Computed properties of MgCd2ZnTe4 (P3m1)

This crystal was modelled from MgCd2ZnO4 (P3m1; itself made from ZnO by substitution) by replacing O by Te.

Structure relaxed by PBEsol in the program GPAW. Also run on that structure: the hybrid PBE0 (VASP) and r2SCAN (VASP). Relaxed separately: the machine-learned potential MACE-MPA-0+D3(BJ).

Computing times, on virtual CPUs of a shared server
Method | k-points | One run
PBEsol (GPAW) | 6×6×2 | 2.8 min on 2 CPUs
r2SCAN (VASP) | 6×6×2 | not given
PBE0 (VASP) | 3×3×1 | not given
MACE-MPA-0+D3(BJ) | n/a | under 1 s on 1 CPU
One run is the wall time to compute the 8-atom cell from scratch, at fixed geometry with those k-points, plus any analysis of its bands, orbitals and charges, which differs between methods.

Spin-orbit coupling is left out of the properties listed below, though the crystal holds Te.

Property | Method and value
Band gap (eV) | PBEsol gives 0.86, PBE0 gives 2.54, r2SCAN gives 1.45
Formation energy (eV/atom) | PBEsol gives −0.476, MACE-MPA-0+D3(BJ) gives −0.462
Volume per atom (Å³) | PBEsol gives 32.25, MACE-MPA-0+D3(BJ) gives 33.04
Bulk modulus (GPa) | MACE-MPA-0+D3(BJ) gives 42
Harmonic-mean electron mass (m_e) | PBEsol gives 0.089
Harmonic-mean hole mass (m_e) | PBEsol gives 0.24

In PBEsol the gap is direct; the valence edge is mainly Te p; the conduction edge is mainly Zn s and Te s.

At 0 K, MACE-MPA-0+D3(BJ) finds no imaginary vibration in a supercell of 32 atoms.

The crystal is trigonal (P3m1). Its primitive cell in extended XYZ format, in Å:
8
Lattice="-2.2442 -3.8871 0 -2.2442 3.8871 0 0 0 -14.7858" pbc="T T T"
Te 0 0 -8.174
Te -2.244 -1.296 -11.939
Te 0 0 -0.957
Te -2.244 -1.296 -4.758
Mg 0 0 -10.975
Zn -2.244 -1.296 -7.393
Cd -2.244 -1.296 -14.734
Cd 0 0 -3.752

Mg has 4 Te at 2.76 to 2.80 Å; Zn has 4 Te at 2.64 to 2.71 Å; Cd has 4 Te at 2.78 to 2.80 Å.